Relaxed structures: SrS

Biaxial strain was applied to SrS in the (001) plane. Positive strain is tensile. The atoms and the rest of the lattice relaxed, so that the only stress is the imposed one.

SrS (Fm-3m), +1.2% biaxial strain in the (001) plane, relaxed in PBEsol (Quantum ESPRESSO):
{"group": "I4/mmm", "cell": {"a": 4.271, "c": 5.947}, "sites": [["S", "2b", 0, 0, 0.5], ["Sr", "2a", 0, 0, 0]]}

SrS (Fm-3m), +1.2% biaxial strain in the (001) plane, relaxed in LDA (GPAW):
{"group": "I4/mmm", "cell": {"a": 4.232, "c": 5.894}, "sites": [["S", "2b", 0, 0, 0.5], ["Sr", "2a", 0, 0, 0]]}

SrS (Fm-3m), +2.4% biaxial strain in the (001) plane, relaxed in PBEsol (Quantum ESPRESSO):
{"group": "I4/mmm", "cell": {"a": 4.321, "c": 5.926}, "sites": [["S", "2b", 0, 0, 0.5], ["Sr", "2a", 0, 0, 0]]}

SrS (Fm-3m), +2.4% biaxial strain in the (001) plane, relaxed in LDA (GPAW):
{"group": "I4/mmm", "cell": {"a": 4.282, "c": 5.874}, "sites": [["S", "2b", 0, 0, 0.5], ["Sr", "2a", 0, 0, 0]]}

SrS (Fm-3m), +3.6% biaxial strain in the (001) plane, relaxed in PBEsol (Quantum ESPRESSO):
{"group": "I4/mmm", "cell": {"a": 4.372, "c": 5.906}, "sites": [["S", "2b", 0, 0, 0.5], ["Sr", "2a", 0, 0, 0]]}

SrS (Fm-3m), +3.6% biaxial strain in the (001) plane, relaxed in LDA (GPAW):
{"group": "I4/mmm", "cell": {"a": 4.332, "c": 5.855}, "sites": [["S", "2b", 0, 0, 0.5], ["Sr", "2a", 0, 0, 0]]}

SrS (Fm-3m), +3.6% biaxial strain in the (001) plane, other dimensions held, relaxed in PBEsol (Quantum ESPRESSO):
{"group": "I4/mmm", "cell": {"a": 4.372, "c": 5.968}, "sites": [["S", "2b", 0, 0, 0.5], ["Sr", "2a", 0, 0, 0]]}

SrS (Fm-3m), +3.6% biaxial strain in the (001) plane, other dimensions held, relaxed in LDA (GPAW):
{"group": "I4/mmm", "cell": {"a": 4.332, "c": 5.913}, "sites": [["S", "2b", 0, 0, 0.5], ["Sr", "2a", 0, 0, 0]]}
